Relaxed structures: Y2CrPt3Si4

One point defect at a time was put into Y2CrPt3Si4: Pt-on-Si antisite (site 1 of 3); Pt vacancy (5-fold site). The perfect cell has 30 atoms. Its lattice was held, and the atoms relaxed.

A neutral Pt-on-Si antisite (site 1 of 3) in Y2CrPt3Si4 (P-4m2), 30-atom cell, spin-polarized, relaxed in r2SCAN:
{"group": "C222", "cell": {"a": 5.771, "b": 17.312, "c": 10.244}, "sites": [["Cr", "2a", 0, 0, 0], ["Cr", "4g", 0, 0.3318, 0], ["Pt", "2b", 0, 0.5, 0], ["Pt", "2c", 0, 0.5, 0.5], ["Pt", "4g", 0, 0.1682, 0], ["Pt", "4k", 0.25, 0.25, 0.6238], ["Pt", "8l", 0.2229, 0.0881, 0.3622], ["Si", "2d", 0, 0, 0.5], ["Si", "4h", 0, 0.1699, 0.5], ["Si", "4h", 0, 0.3412, 0.5], ["Si", "4k", 0.25, 0.25, 0.8593], ["Si", "8l", 0.2475, 0.0848, 0.1334], ["Y", "4k", 0.25, 0.25, 0.2496], ["Y", "8l", 0.2408, 0.4168, 0.75]]}

A neutral Pt-on-Si antisite (site 1 of 3) in Y2CrPt3Si4 (P-4m2), 30-atom cell, spin-polarized, relaxed in PBEsol:
{"group": "C222", "cell": {"a": 5.753, "b": 17.26, "c": 10.072}, "sites": [["Cr", "2a", 0, 0, 0], ["Cr", "4g", 0, 0.3312, 0], ["Pt", "2b", 0, 0.5, 0], ["Pt", "2c", 0, 0.5, 0.5], ["Pt", "4g", 0, 0.1689, 0], ["Pt", "4k", 0.25, 0.25, 0.6228], ["Pt", "8l", 0.2231, 0.0872, 0.3598], ["Si", "2d", 0, 0, 0.5], ["Si", "4h", 0, 0.1686, 0.5], ["Si", "4h", 0, 0.3426, 0.5], ["Si", "4k", 0.25, 0.25, 0.8616], ["Si", "8l", 0.2482, 0.0853, 0.1284], ["Y", "4k", 0.25, 0.25, 0.2505], ["Y", "8l", 0.2409, 0.4165, 0.7516]]}

A neutral Pt-on-Si antisite (site 1 of 3) in Y2CrPt3Si4 (P-4m2), 30-atom cell, spin-polarized, relaxed in r2SCAN+rVV10:
{"group": "C222", "cell": {"a": 5.753, "b": 17.258, "c": 10.228}, "sites": [["Cr", "2a", 0, 0, 0], ["Cr", "4g", 0, 0.3318, 0], ["Pt", "2b", 0, 0.5, 0], ["Pt", "2c", 0, 0.5, 0.5], ["Pt", "4g", 0, 0.1682, 0], ["Pt", "4k", 0.25, 0.25, 0.6239], ["Pt", "8l", 0.223, 0.088, 0.3618], ["Si", "2d", 0, 0, 0.5], ["Si", "4h", 0, 0.1697, 0.5], ["Si", "4h", 0, 0.3413, 0.5], ["Si", "4k", 0.25, 0.25, 0.8592], ["Si", "8l", 0.2475, 0.0848, 0.1332], ["Y", "4k", 0.25, 0.25, 0.2495], ["Y", "8l", 0.2407, 0.4168, 0.7503]]}

A neutral Pt vacancy (5-fold site) in Y2CrPt3Si4 (P-4m2), 30-atom cell, spin-polarized, relaxed in r2SCAN:
29
Lattice="4.0806 -4.0806 0 8.1612 4.0806 0 0 0 10.2439" pbc="T T T"
Si 2.044 0.001 1.414
Si 6.117 -0.001 1.414
Si 10.201 0 1.422
Y 8.161 2.04 2.507
Y 4.079 -2.038 2.602
Y 4.082 2.038 2.602
Pt 2.014 -0.026 3.833
Pt 6.147 0.026 3.833
Pt 10.201 0 3.867
Si 6.121 -2.04 5.106
Si 4.081 0 5.102
Si 8.15 0.248 5.237
Si 8.173 3.833 5.237
Si 6.381 2.03 5.254
Si 9.942 2.051 5.254
Pt 4.009 -2.112 6.319
Pt 8.233 -1.969 6.319
Y 2.039 -0.007 7.624
Y 6.123 0.007 7.624
Y 10.201 0 7.662
Si 4.089 -2.025 8.787
Si 4.072 2.025 8.787
Si 8.161 2.04 8.825
Cr 4.075 -4.068 10.211
Pt 2.052 -2.038 10.232
Pt 6.121 -2.04 10.227
Cr 4.081 0 10.221
Cr 8.167 -0.012 10.211
Pt 6.109 2.038 10.232

A neutral Pt vacancy (5-fold site) in Y2CrPt3Si4 (P-4m2), 30-atom cell, spin-polarized, relaxed in PBEsol:
29
Lattice="4.0682 -4.0682 0 8.1365 4.0682 0 0 0 10.0721" pbc="T T T"
Si 2.032 -0.003 1.35
Si 6.105 0.003 1.35
Si 10.171 0 1.362
Y 4.063 -2.036 2.542
Y 4.074 2.036 2.542
Y 8.136 2.034 2.461
Pt 2.002 -0.032 3.763
Pt 6.134 0.032 3.763
Pt 10.171 0 3.805
Si 6.102 -2.034 5.014
Si 4.068 0 5.016
Si 8.128 0.258 5.173
Si 6.365 2.025 5.194
Si 9.908 2.043 5.194
Si 8.145 3.81 5.173
Pt 4.001 -2.107 6.221
Pt 8.203 -1.962 6.221
Y 2.041 0.001 7.502
Y 6.096 -0.001 7.502
Y 10.171 0 7.542
Si 4.074 -2.024 8.673
Si 4.062 2.024 8.673
Si 8.136 2.034 8.678
Cr 4.063 -4.063 10.031
Cr 4.068 0 10.045
Cr 8.141 -0.005 10.031
Pt 2.039 -2.036 10.051
Pt 6.102 -2.034 10.056
Pt 6.097 2.036 10.051

A neutral Pt vacancy (5-fold site) in Y2CrPt3Si4 (P-4m2), 30-atom cell, spin-polarized, relaxed in r2SCAN+rVV10:
29
Lattice="4.0677 -4.0677 0 8.1353 4.0677 0 0 0 10.2279" pbc="T T T"
Si 2.038 0.001 1.411
Si 6.098 -0.001 1.411
Si 10.169 0 1.419
Y 8.135 2.034 2.504
Y 4.066 -2.032 2.596
Y 4.07 2.032 2.596
Pt 2.006 -0.027 3.825
Pt 6.129 0.027 3.825
Pt 10.169 0 3.858
Si 6.102 -2.034 5.098
Si 4.068 0 5.094
Si 8.125 0.248 5.233
Si 8.146 3.82 5.233
Si 6.362 2.024 5.251
Si 9.909 2.044 5.251
Pt 3.996 -2.105 6.313
Pt 8.207 -1.963 6.313
Y 2.034 -0.005 7.614
Y 6.102 0.005 7.614
Y 10.169 0 7.653
Si 4.076 -2.018 8.773
Si 4.059 2.018 8.773
Si 8.135 2.034 8.799
Cr 4.063 -4.058 10.194
Pt 2.045 -2.032 10.214
Pt 6.102 -2.034 10.211
Cr 4.068 0 10.205
Cr 8.14 -0.01 10.194
Pt 6.091 2.032 10.214
